Relaxed structures: CdZn3S4

One point defect at a time was put into CdZn3S4: S vacancy (site 1 of 4); Zn vacancy (site 2 of 3); Cd vacancy. The perfect cell has 32 atoms. Its lattice was held, and the atoms relaxed.

A neutral S vacancy (site 1 of 4) in CdZn3S4 (P3m1), 32-atom cell, relaxed in PBEsol (VASP):
31
Lattice="7.7118 0 0 -3.8559 6.6786 0 0 0 12.7613" pbc="T T T"
Zn 5.691 3.391 0.009
Zn 0.48 6.4 0.124
S 0.078 0.003 2.163
S 1.963 3.268 2.163
S -1.9 3.322 2.319
S 0.059 6.643 2.33
Zn 0.058 2.191 3.024
Zn 3.873 2.223 3.041
Zn 2.032 5.504 3.02
Zn -1.918 5.55 3.041
S 0.006 2.221 5.339
S 3.83 2.207 5.358
S -1.925 5.596 5.358
S 1.934 5.56 5.371
Cd 5.772 3.345 6.386
Cd 0.009 0.016 6.487
Cd 3.847 0.004 6.522
Cd 1.917 3.322 6.487
S 5.722 3.373 8.903
S 7.671 0.064 9.009
S 1.85 3.341 9.009
S 3.659 0.113 9.062
Zn 5.676 1.129 9.635
Zn -0.068 4.536 9.635
Zn 3.794 4.487 9.682
Zn 1.687 1.251 10.282
S 5.824 1.17 11.978
S -0.03 4.387 11.978
S 3.797 4.485 12.003
Zn 0.24 0.216 12.527
Zn 1.86 3.021 12.527

A neutral Zn vacancy (site 2 of 3) in CdZn3S4 (P3m1), 32-atom cell, relaxed in PBEsol (VASP):
{"group": "P3m1", "cell": {"a": 7.712, "c": 12.761}, "sites": [["Cd", "1b", "1/3", "2/3", 0.5028], ["Cd", "3d", 0.3164, 0.1582, 0.502], ["S", "1a", 0, 0, 0.4025], ["S", "1b", "1/3", "2/3", 0.1848], ["S", "1b", "1/3", "2/3", 0.7009], ["S", "1c", "2/3", "1/3", 0.9411], ["S", "3d", 0.1664, 0.3328, 0.9436], ["S", "3d", 0.3317, 0.1658, 0.1845], ["S", "3d", 0.3322, 0.1661, 0.7], ["S", "3d", 0.5016, 0.0033, 0.4216], ["Zn", "1b", "1/3", "2/3", 0.0026], ["Zn", "1c", "2/3", "1/3", 0.7584], ["Zn", "3d", 0.1666, 0.3332, 0.7613], ["Zn", "3d", 0.3347, 0.1674, 0.0055], ["Zn", "3d", 0.5036, 0.0072, 0.2372]]}

A neutral Cd vacancy in CdZn3S4 (P3m1), 32-atom cell, relaxed in PBEsol (VASP):
{"group": "P3m1", "cell": {"a": 7.712, "c": 12.761}, "sites": [["Cd", "3d", 0.0118, 0.5059, 0.4992], ["S", "1a", 0, 0, 0.181], ["S", "1a", 0, 0, 0.6933], ["S", "1b", "1/3", "2/3", 0.9416], ["S", "1c", "2/3", "1/3", 0.4225], ["S", "3d", 0.0016, 0.5008, 0.1843], ["S", "3d", 0.1488, 0.2976, 0.4267], ["S", "3d", 0.3339, 0.1669, 0.9411], ["S", "3d", 0.5003, 0.0007, 0.6987], ["Zn", "1a", 0, 0, 0.9986], ["Zn", "1b", "1/3", "2/3", 0.757], ["Zn", "1c", "2/3", "1/3", 0.2412], ["Zn", "3d", 0.1654, 0.3307, 0.2474], ["Zn", "3d", 0.3232, 0.1616, 0.7553], ["Zn", "3d", 0.5, 0.0001, 0.0006]]}
